Relaxed structures: Nb3Au2

In Nb3Au2, one Au atom in 10 was replaced by Mn, Fe or Pb. All runs used one cell of 25 atoms, in which the atoms and the lattice relaxed.

Mn substituting for Au in Nb3Au2 (I4/mmm), 1 in 10, spin-polarized, relaxed in PBEsol:
{"group": "I4", "cell": {"a": 7.513, "c": 15.171}, "sites": [["Au", "2a", 0, 0, 0.6005], ["Au", "8c", 0.0977, 0.3033, 0.7003], ["Au", "8c", 0.0991, 0.2913, 0.101], ["Mn", "2a", 0, 0, 0.2033], ["Nb", "2a", 0, 0, 0.4011], ["Nb", "2a", 0, 0, 0.7989], ["Nb", "2a", 0, 0, 0.9965], ["Nb", "8c", 0.0985, 0.301, 0.8994], ["Nb", "8c", 0.0993, 0.3018, 0.5007], ["Nb", "8c", 0.0998, 0.293, 0.2985]]}

Mn substituting for Au in Nb3Au2 (I4/mmm), 1 in 10, spin-polarized, relaxed in r2SCAN (doubtful):
{"group": "I4", "cell": {"a": 7.587, "c": 15.316}, "sites": [["Au", "2a", 0, 0, 0.5993], ["Au", "8c", 0.0983, 0.2946, 0.1006], ["Au", "8c", 0.1015, 0.3022, 0.7008], ["Mn", "2a", 0, 0, 0.199], ["Nb", "2a", 0, 0, 0.3983], ["Nb", "2a", 0, 0, 0.7989], ["Nb", "2a", 0, 0, 0.9957], ["Nb", "8c", 0.0986, 0.3007, 0.9], ["Nb", "8c", 0.1008, 0.3009, 0.5007], ["Nb", "8c", 0.1009, 0.2991, 0.3002]]}

Fe substituting for Au in Nb3Au2 (I4/mmm), 1 in 10, spin-polarized, relaxed in PBEsol:
{"group": "I4", "cell": {"a": 7.505, "c": 15.15}, "sites": [["Au", "2a", 0, 0, 0.6009], ["Au", "8c", 0.0938, 0.3044, 0.7], ["Au", "8c", 0.0994, 0.2865, 0.1011], ["Fe", "2a", 0, 0, 0.2107], ["Nb", "2a", 0, 0, 0.4038], ["Nb", "2a", 0, 0, 0.7986], ["Nb", "2a", 0, 0, 0.9965], ["Nb", "8c", 0.0974, 0.303, 0.5008], ["Nb", "8c", 0.0981, 0.2863, 0.2964], ["Nb", "8c", 0.0988, 0.3009, 0.899]]}

Fe substituting for Au in Nb3Au2 (I4/mmm), 1 in 10, spin-polarized, relaxed in r2SCAN (doubtful):
{"group": "I4", "cell": {"a": 7.571, "c": 15.295}, "sites": [["Au", "2a", 0, 0, 0.6002], ["Au", "8c", 0.0966, 0.3033, 0.7006], ["Au", "8c", 0.0986, 0.2886, 0.1012], ["Fe", "2a", 0, 0, 0.2034], ["Nb", "2a", 0, 0, 0.4016], ["Nb", "2a", 0, 0, 0.7989], ["Nb", "2a", 0, 0, 0.9955], ["Nb", "8c", 0.0988, 0.3023, 0.5011], ["Nb", "8c", 0.0991, 0.2912, 0.2978], ["Nb", "8c", 0.0992, 0.3009, 0.8995]]}

Pb substituting for Au in Nb3Au2 (I4/mmm), 1 in 10, relaxed in PBEsol:
{"group": "I4", "cell": {"a": 7.577, "c": 15.263}, "sites": [["Au", "2a", 0, 0, 0.5986], ["Au", "8c", 0.1011, 0.2966, 0.701], ["Au", "8c", 0.1017, 0.3106, 0.0983], ["Nb", "2a", 0, 0, 0.3991], ["Nb", "2a", 0, 0, 0.8001], ["Nb", "2a", 0, 0, 0.9967], ["Nb", "8c", 0.0989, 0.2994, 0.9005], ["Nb", "8c", 0.1019, 0.2982, 0.4998], ["Nb", "8c", 0.1021, 0.309, 0.3026], ["Pb", "2a", 0, 0, 0.1971]]}

Pb substituting for Au in Nb3Au2 (I4/mmm), 1 in 10, relaxed in r2SCAN:
{"group": "I4", "cell": {"a": 7.637, "c": 15.408}, "sites": [["Au", "2a", 0, 0, 0.7982], ["Au", "8c", 0.1007, 0.2966, 0.9014], ["Au", "8c", 0.1021, 0.3108, 0.298], ["Nb", "2a", 0, 0, 0.0004], ["Nb", "2a", 0, 0, 0.1966], ["Nb", "2a", 0, 0, 0.5989], ["Nb", "8c", 0.0988, 0.2994, 0.1005], ["Nb", "8c", 0.1015, 0.2983, 0.6996], ["Nb", "8c", 0.102, 0.3091, 0.5027], ["Pb", "2a", 0, 0, 0.3972]]}
